Crystal record: Mg3ZnS2O2 (Cmmm)

This crystal was derived from Mg3ZnO4 (Cmmm; itself made from MgO by substitution) by replacing 50% of the O by S in an ordered pattern.

Method
Structure relaxed by PBEsol in the program VASP. Also run on that structure: the hybrid HSE06@PBE (GPAW) and mBJ (VASP). Relaxed separately: the machine-learned potential SevenNet-0.

Computing times, on virtual CPUs of a shared Intel Xeon server
Method | k-points | One run
PBEsol (VASP) | 5×5×9 | not given
mBJ (VASP) | 5×5×9 | not given
HSE06@PBE (GPAW) | 3×3×5 | 4.4 min on 2 CPUs
SevenNet-0 | n/a | under 1 s on 1 CPU
One run is the wall time to compute the 8-atom cell from scratch, at fixed geometry with those k-points, plus any analysis of its bands, orbitals and charges, which differs between methods.

A machine-learned potential finds that this structure, once disturbed, distorts and gains at least 230 meV per atom. The formation energy's elemental references include the S8 molecule.

Structure
The crystal is orthorhombic, Cmmm (No. 65), with a = 7.003 Å, b = 9.130 Å, c = 3.433 Å. Its sites are O 4g (0.284, 0, 0); S 4j (0, 0.236, 1/2); Mg 4e (1/4, 1/4, 0), 2c (0, 1/2, 1/2); Zn 2d (0, 0, 1/2).

Properties
Property | Method and value
Band gap (eV) | PBEsol gives 2.16, HSE06@PBE gives 3.67, mBJ gives 3.68
Formation energy (eV/atom) | PBEsol gives −1.535, SevenNet-0 gives −1.455
Volume per atom (Å³) | PBEsol gives 13.72, SevenNet-0 gives 14.09
Bulk modulus (GPa) | PBEsol gives 97, SevenNet-0 gives 99
Harmonic-mean electron mass (m_e) | PBEsol gives 0.352, mBJ gives 0.436
Harmonic-mean hole mass (m_e) | PBEsol gives 1.18, mBJ gives 1.46
Long-wavelength refractive index | PBEsol gives 2.28
Shear modulus (GPa) | PBEsol gives 63, SevenNet-0 gives 58
Debye temperature from elasticity (K) | PBEsol gives 580, SevenNet-0 gives 563

In PBEsol the gap is indirect; the valence edge is mainly O p.

Stability
At 0 K, PBEsol finds it unstable, with imaginary vibration at the zone centre (down to 178i cm⁻¹).